Relaxed structures: VTiTaC3

Films of VTiTaC3 with (110) faces were cut to different thicknesses. Each has the bulk's composition, and bare surfaces. The in-plane lattice was held at the bulk's, and all atoms relaxed.

The (110) surface of VTiTaC3 (I4mm), 4.3 Å film, relaxed in PBEsol (Quantum ESPRESSO):
12
Lattice="6.778 0.0001 0 -1.369 4.0845 0 0 0 15.1555" pbc="T T F"
C 4.114 1.379 6.452
C 1.325 2.716 6.456
C 5.386 4.077 6.523
Ta 2.042 0.684 6.574
Ti 3.401 3.412 6.563
V 6.052 2.028 6.66
V 5.368 4.071 8.496
Ti 4.086 1.369 8.592
C 6.071 2.035 8.632
Ta 1.357 2.727 8.581
C 2.01 0.674 8.699
C 3.429 3.421 8.704

The (110) surface of VTiTaC3 (I4mm), 6.5 Å film, relaxed in PBEsol (Quantum ESPRESSO):
18
Lattice="6.778 0.0001 0 -1.369 4.0845 0 0 0 17.311" pbc="T T F"
C 1.318 2.713 6.413
C 4.122 1.382 6.48
C 5.385 4.076 6.523
Ta 2.018 0.676 6.598
Ti 3.413 3.415 6.585
V 6.064 2.032 6.715
C 2.013 0.675 8.656
Ti 4.09 1.371 8.656
C 6.075 2.036 8.656
Ta 1.375 2.732 8.656
C 3.417 3.417 8.656
V 5.353 4.066 8.656
V 6.064 2.032 10.596
Ta 2.018 0.676 10.713
Ti 3.413 3.415 10.726
C 4.122 1.382 10.831
C 5.385 4.076 10.788
C 1.318 2.713 10.898

The (110) surface of VTiTaC3 (I4mm), 8.6 Å film, relaxed in PBEsol (Quantum ESPRESSO):
24
Lattice="6.778 0.0001 0 -1.369 4.0845 0 0 0 19.4665" pbc="T T F"
C 1.311 2.711 6.424
C 4.124 1.382 6.472
Ta 2.018 0.676 6.581
Ti 3.415 3.416 6.59
C 5.385 4.076 6.56
V 6.067 2.033 6.725
C 2.012 0.674 8.612
C 6.074 2.036 8.648
C 3.419 3.418 8.638
Ti 4.098 1.373 8.691
Ta 1.373 2.732 8.697
V 5.345 4.063 8.732
V 6.029 2.021 10.734
Ta 2.058 0.69 10.77
C 4.103 1.375 10.828
Ti 3.413 3.416 10.776
C 5.39 4.078 10.818
C 1.328 2.717 10.855
V 5.383 4.076 12.741
Ti 4.1 1.374 12.876
C 6.069 2.034 12.906
Ta 1.334 2.719 12.885
C 1.995 0.669 13.042
C 3.44 3.425 12.994
